Relaxed structures: InGaN2

In InGaN2, one N atom in 16 (next to 4 In) was replaced by C, O or As. All runs used one cell of 32 atoms, in which the atoms and the lattice relaxed.

InGaN2 (P-4m2), relaxed in r2SCAN:
{"group": "P-4m2", "cell": {"a": 3.342, "c": 9.569}, "sites": [["Ga", "2g", 0, 0.5, 0.6107], ["In", "2g", 0, 0.5, 0.1392], ["N", "1a", 0, 0, 0], ["N", "1d", 0, 0, 0.5], ["N", "2f", 0.5, 0.5, 0.2795]]}

InGaN2 (P-4m2), relaxed in r2SCAN+D4+SOC:
{"group": "P-4m2", "cell": {"a": 3.332, "c": 9.54}, "sites": [["Ga", "2g", 0, 0.5, 0.6106], ["In", "2g", 0, 0.5, 0.1392], ["N", "1a", 0, 0, 0], ["N", "1d", 0, 0, 0.5], ["N", "2f", 0.5, 0.5, 0.2795]]}

InGaN2 (P-4m2), relaxed in PBE0-1/3:
{"group": "P-4m2", "cell": {"a": 3.327, "c": 9.506}, "sites": [["Ga", "2g", 0, 0.5, 0.6111], ["In", "2g", 0, 0.5, 0.1387], ["N", "1a", 0, 0, 0], ["N", "1d", 0, 0, 0.5], ["N", "2f", 0.5, 0.5, 0.2782]]}

C substituting for N (next to 4 In) in InGaN2 (P-4m2), 1 in 16, relaxed in r2SCAN:
{"group": "I-4m2", "cell": {"a": 6.666, "c": 19.335}, "sites": [["C", "2a", 0, 0, 0], ["Ga", "8i", 0, 0.2485, 0.3045], ["Ga", "8i", 0, 0.2511, 0.8055], ["In", "8i", 0, 0.2491, 0.0715], ["In", "8i", 0, 0.2501, 0.5693], ["N", "2b", 0, 0, 0.5], ["N", "2c", 0, 0.5, 0.25], ["N", "2d", 0, 0.5, 0.75], ["N", "4e", 0, 0, 0.2488], ["N", "4f", 0, 0.5, 0.0007], ["N", "16j", 0.2477, 0.2484, 0.6404]]}

C substituting for N (next to 4 In) in InGaN2 (P-4m2), 1 in 16, relaxed in PBEsol:
{"group": "I-4m2", "cell": {"a": 6.657, "c": 19.304}, "sites": [["C", "2a", 0, 0, 0], ["Ga", "8i", 0, 0.2486, 0.3047], ["Ga", "8i", 0, 0.251, 0.8057], ["In", "8i", 0, 0.2488, 0.0712], ["In", "8i", 0, 0.2502, 0.5691], ["N", "2b", 0, 0, 0.5], ["N", "2c", 0, 0.5, 0.25], ["N", "2d", 0, 0.5, 0.75], ["N", "4e", 0, 0, 0.2488], ["N", "4f", 0, 0.5, 0.0007], ["N", "16j", 0.2478, 0.2484, 0.6401]]}

C substituting for N (next to 4 In) in InGaN2 (P-4m2), 1 in 16, relaxed in r2SCAN+D4+SOC:
{"group": "I-4m2", "cell": {"a": 6.644, "c": 19.28}, "sites": [["C", "2a", 0, 0, 0], ["Ga", "8i", 0, 0.2485, 0.3045], ["Ga", "8i", 0, 0.2511, 0.8055], ["In", "8i", 0, 0.2491, 0.0715], ["In", "8i", 0, 0.2501, 0.5693], ["N", "2b", 0, 0, 0.5], ["N", "2c", 0, 0.5, 0.25], ["N", "2d", 0, 0.5, 0.75], ["N", "4e", 0, 0, 0.2488], ["N", "4f", 0, 0.5, 0.0007], ["N", "16j", 0.2477, 0.2483, 0.6404]]}

O substituting for N (next to 4 In) in InGaN2 (P-4m2), 1 in 16, relaxed in r2SCAN:
{"group": "I-4m2", "cell": {"a": 6.694, "c": 19.212}, "sites": [["Ga", "8i", 0, 0.2493, 0.305], ["Ga", "8i", 0, 0.2504, 0.8052], ["In", "8i", 0, 0.2492, 0.5693], ["In", "8i", 0, 0.2549, 0.0713], ["N", "2b", 0, 0, 0.5], ["N", "2c", 0, 0.5, 0.25], ["N", "2d", 0, 0.5, 0.75], ["N", "4e", 0, 0, 0.2499], ["N", "4f", 0, 0.5, 0.0002], ["N", "16j", 0.2492, 0.2506, 0.6398], ["O", "2a", 0, 0, 0]]}

O substituting for N (next to 4 In) in InGaN2 (P-4m2), 1 in 16, relaxed in PBEsol:
{"group": "I-4m2", "cell": {"a": 6.688, "c": 19.175}, "sites": [["Ga", "8i", 0, 0.2492, 0.3051], ["Ga", "8i", 0, 0.2504, 0.8053], ["In", "8i", 0, 0.2492, 0.5691], ["In", "8i", 0, 0.255, 0.0712], ["N", "2b", 0, 0, 0.5], ["N", "2c", 0, 0.5, 0.25], ["N", "2d", 0, 0.5, 0.75], ["N", "4e", 0, 0, 0.2499], ["N", "4f", 0, 0.5, 0.0002], ["N", "16j", 0.2491, 0.2505, 0.6396], ["O", "2a", 0, 0, 0]]}

O substituting for N (next to 4 In) in InGaN2 (P-4m2), 1 in 16, relaxed in r2SCAN+D4+SOC:
{"group": "I-4m2", "cell": {"a": 6.673, "c": 19.156}, "sites": [["Ga", "8i", 0, 0.2493, 0.305], ["Ga", "8i", 0, 0.2504, 0.8052], ["In", "8i", 0, 0.2492, 0.5693], ["In", "8i", 0, 0.2548, 0.0713], ["N", "2b", 0, 0, 0.5], ["N", "2c", 0, 0.5, 0.25], ["N", "2d", 0, 0.5, 0.75], ["N", "4e", 0, 0, 0.2499], ["N", "4f", 0, 0.5, 0.0002], ["N", "16j", 0.2492, 0.2506, 0.6399], ["O", "2a", 0, 0, 0]]}

As substituting for N (next to 4 In) in InGaN2 (P-4m2), 1 in 16, relaxed in r2SCAN:
{"group": "I-4m2", "cell": {"a": 6.79, "c": 19.309}, "sites": [["As", "2a", 0, 0, 0], ["Ga", "8i", 0, 0.2411, 0.3012], ["Ga", "8i", 0, 0.2549, 0.806], ["In", "8i", 0, 0.2516, 0.5678], ["In", "8i", 0, 0.2761, 0.0816], ["N", "2b", 0, 0, 0.5], ["N", "2c", 0, 0.5, 0.25], ["N", "2d", 0, 0.5, 0.75], ["N", "4e", 0, 0, 0.2445], ["N", "4f", 0, 0.5, 0.0019], ["N", "16j", 0.2392, 0.2447, 0.6431]]}

As substituting for N (next to 4 In) in InGaN2 (P-4m2), 1 in 16, relaxed in PBEsol:
{"group": "I-4m2", "cell": {"a": 6.78, "c": 19.285}, "sites": [["As", "2a", 0, 0, 0], ["Ga", "8i", 0, 0.241, 0.3012], ["Ga", "8i", 0, 0.2549, 0.8063], ["In", "8i", 0, 0.2515, 0.5676], ["In", "8i", 0, 0.2764, 0.0815], ["N", "2b", 0, 0, 0.5], ["N", "2c", 0, 0.5, 0.25], ["N", "2d", 0, 0.5, 0.75], ["N", "4e", 0, 0, 0.2443], ["N", "4f", 0, 0.5, 0.0018], ["N", "16j", 0.239, 0.2446, 0.6428]]}

As substituting for N (next to 4 In) in InGaN2 (P-4m2), 1 in 16, relaxed in r2SCAN+D4+SOC:
{"group": "I-4m2", "cell": {"a": 6.768, "c": 19.245}, "sites": [["As", "2a", 0, 0, 0], ["Ga", "8i", 0, 0.241, 0.3011], ["Ga", "8i", 0, 0.255, 0.8061], ["In", "8i", 0, 0.2516, 0.5677], ["In", "8i", 0, 0.2762, 0.0817], ["N", "2b", 0, 0, 0.5], ["N", "2c", 0, 0.5, 0.25], ["N", "2d", 0, 0.5, 0.75], ["N", "4e", 0, 0, 0.2443], ["N", "4f", 0, 0.5, 0.0019], ["N", "16j", 0.239, 0.2446, 0.6431]]}

As substituting for N (next to 4 In) in InGaN2 (P-4m2), 1 in 16, relaxed in PBE0-1/3:
{"group": "I-4m2", "cell": {"a": 6.761, "c": 19.157}, "sites": [["As", "2a", 0, 0, 0], ["Ga", "8i", 0, 0.2409, 0.3013], ["Ga", "8i", 0, 0.255, 0.8062], ["In", "8i", 0, 0.2516, 0.5675], ["In", "8i", 0, 0.2759, 0.0813], ["N", "2b", 0, 0, 0.5], ["N", "2c", 0, 0.5, 0.25], ["N", "2d", 0, 0.5, 0.75], ["N", "4e", 0, 0, 0.2444], ["N", "4f", 0, 0.5, 0.002], ["N", "16j", 0.2393, 0.2445, 0.6425]]}
